Relaxed structures: CrS2

In CrS2, one Cr atom in 8 was replaced by Al or Bi. All runs used one cell of 24 atoms, in which the atoms and the lattice relaxed.

CrS2 (P63/mmc), relaxed in rVV10:
{"group": "P6_3/mmc", "cell": {"a": 3.082, "c": 12.259}, "sites": [["Cr", "2b", 0, 0, 0.25], ["S", "4f", "1/3", "2/3", 0.6295]]}

Al substituting for Cr in CrS2 (P63/mmc), 1 in 8, spin-polarized, relaxed in rVV10:
{"group": "P-6m2", "cell": {"a": 6.275, "c": 12.091}, "sites": [["Al", "1a", 0, 0, 0], ["Cr", "1b", 0, 0, 0.5], ["Cr", "3j", 0.0104, 0.5052, 0], ["Cr", "3k", 0.0003, 0.5002, 0.5], ["S", "2h", "1/3", "2/3", 0.3792], ["S", "2i", "2/3", "1/3", 0.1183], ["S", "6n", 0.1701, 0.3402, 0.1253], ["S", "6n", 0.3336, 0.1668, 0.3791]]}

Al substituting for Cr in CrS2 (P63/mmc), 1 in 8, spin-polarized, relaxed in r2SCAN+rVV10 (doubtful):
{"group": "P-6m2", "cell": {"a": 6.503, "c": 11.324}, "sites": [["Al", "1a", 0, 0, 0], ["Cr", "1b", 0, 0, 0.5], ["Cr", "3j", 0.0052, 0.5026, 0], ["Cr", "3k", 0.5005, 0.0009, 0.5], ["S", "2h", "1/3", "2/3", 0.375], ["S", "2i", "2/3", "1/3", 0.123], ["S", "6n", 0.1694, 0.3388, 0.128], ["S", "6n", 0.3334, 0.1667, 0.3741]]}

Bi substituting for Cr in CrS2 (P63/mmc), 1 in 8, spin-polarized, relaxed in rVV10:
{"group": "P-6m2", "cell": {"a": 6.462, "c": 11.979}, "sites": [["Bi", "1a", 0, 0, 0], ["Cr", "1b", 0, 0, 0.5], ["Cr", "3j", 0.0141, 0.5071, 0], ["Cr", "3k", 0.5006, 0.0012, 0.5], ["S", "2h", "1/3", "2/3", 0.3808], ["S", "2i", "2/3", "1/3", 0.1161], ["S", "6n", 0.1858, 0.3715, 0.1314], ["S", "6n", 0.3349, 0.1674, 0.3794]]}

Bi substituting for Cr in CrS2 (P63/mmc), 1 in 8, spin-polarized, relaxed in r2SCAN+rVV10 (doubtful):
{"group": "P-6m2", "cell": {"a": 6.642, "c": 11.565}, "sites": [["Bi", "1a", 0, 0, 0], ["Cr", "1b", 0, 0, 0.5], ["Cr", "3j", 0.5014, 0.0027, 0], ["Cr", "3k", 0.5015, 0.0029, 0.5], ["S", "2h", "1/3", "2/3", 0.3802], ["S", "2i", "2/3", "1/3", 0.1239], ["S", "6n", 0.1871, 0.3741, 0.1317], ["S", "6n", 0.3324, 0.1662, 0.3776]]}
